Crystal record: Mn3Fe3Pt2Ni2 (P4mm)

The starting structure is that of Fe3Ni2 (P4/mmm), with 1/2 of the Fe replaced by Mn and 1/2 of the Ni replaced by Pt in one ordered arrangement.

Structure relaxed by PBEsol in our DFT code. Also run on that structure: r2SCAN (VASP). Relaxed separately: the hybrid HSEsol (our DFT code).

Computing times, on virtual CPUs of a shared AMD EPYC server
Method | k-points | One run
PBEsol (our DFT code) | 12×12×2 | 2.4 min on 1 CPU
r2SCAN (VASP) | 12×12×2 | not given
SCAN+rVV10 (VASP) | 12×12×2 | not given
HSEsol (our DFT code) | 11×11×2 | 84 s on 12 CPUs
PBEsol+DMFT (w2dynamics) | 16×16×2 | not given
One run is the wall time to compute the 10-atom cell from scratch, at fixed geometry with those k-points, plus any analysis of its bands, orbitals and charges, which differs between methods. DMFT's k-points and times are for primitive cells, which can have fewer atoms, and one run covers its bands and all the iterations of its loop.

The formation energy's elemental references include antiferromagnetic fcc Mn. HSEsol tends to make a metal's bands too wide and its moments too large, so a GGA is often nearer to measurement. HSEsol is HSE06's screened hybrid on PBEsol in place of PBE. The density of states is a broadened average over interpolated bands, and can be 20% or more from the value at the Fermi level itself. Bulk Mn3Fe3Pt2Ni2 was computed with parallel spins. At its relaxed geometry under PBEsol, the lower of two antiparallel starts ends within 15 meV per magnetic atom, so the true order is left open.

The crystal is tetragonal (P4mm). Its primitive cell in extended XYZ format, in Å:
10
Lattice="2.7185 0 0 0 2.7185 0 0 0 16.5436" pbc="T T T"
Mn 0 0 1.426
Mn 0 0 5.123
Mn 0 0 8.298
Fe 0 0 15.078
Fe 0 0 11.435
Fe 1.359 1.359 16.54
Ni 1.359 1.359 6.755
Ni 1.359 1.359 9.841
Pt 1.359 1.359 3.211
Pt 1.359 1.359 13.282

At 0 K, PBEsol finds no imaginary vibration at the zone centre.

Property | PBEsol | HSEsol | r2SCAN
Formation energy (eV/atom) | −0.022 | n/a | n/a
Spin moment per atom (μB) | 1.81 | 2.43 | 2.16
Volume per atom (Å³) | 12.23 | n/a | n/a
Bulk modulus (GPa) | 198 | n/a | n/a
Density of states at E_F (states/eV per atom) | 0.80 | 0.28 | 0.59

It has no band gap in PBEsol, and the states at the Fermi level are mainly Mn d and Fe d. It has none in HSEsol either. r2SCAN in our DFT code has no result, as it relaxes the parent to another structure. The hybrid HSE06 in our DFT code has no result, as it relaxes the crystal to another structure. Dynamical mean-field theory (PBEsol+DMFT in w2dynamics; U = 6.6 eV and J = 0.82 eV on Fe d; U = 6 eV and J = 0.76 eV on Mn d; U = 8.5 eV and J = 0.93 eV on Ni d) describes the paramagnet at 600 K. Such results depend on U and J. The paramagnet is a bad metal, in which d electrons of Mn and Fe scatter too strongly to form quasiparticles, so it has no mass enhancement. It has unscreened d moments of up to 3.7 μB.